Relaxed structures: IrRhCo2

In IrRhCo2, every Ir atom was replaced by Al, Ni, Ru or Pt. Each began in the structure of IrRhCo2, and the atoms and the lattice relaxed within its symmetry.

IrRhCo2 (R-3m), spin-polarized, relaxed in PBEsol (VASP):
{"group": "R-3m", "cell": {"a": 2.618, "c": 24.898}, "sites": [["Co", "6c", 0, 0, 0.2502], ["Ir", "3b", 0, 0, 0.5], ["Rh", "3a", 0, 0, 0]]}

NiRhCo2 (R-3m), spin-polarized, relaxed in PBEsol (VASP):
{"group": "R-3m", "cell": {"a": 2.544, "c": 24.496}, "sites": [["Co", "6c", 0, 0, 0.2468], ["Ni", "3b", 0, 0, 0.5], ["Rh", "3a", 0, 0, 0]]}

PtRhCo2 (R-3m), spin-polarized, relaxed in PBEsol (VASP):
{"group": "R-3m", "cell": {"a": 2.636, "c": 25.29}, "sites": [["Co", "6c", 0, 0, 0.2516], ["Pt", "3b", 0, 0, 0.5], ["Rh", "3a", 0, 0, 0]]}

AlRhCo2 (R-3m), held on the lattice of IrRhCo2, spin-polarized, relaxed in PBEsol (VASP):
{"group": "R-3m", "cell": {"a": 2.618, "c": 24.899}, "sites": [["Al", "3b", 0, 0, 0.5], ["Co", "6c", 0, 0, 0.2481], ["Rh", "3a", 0, 0, 0]]}
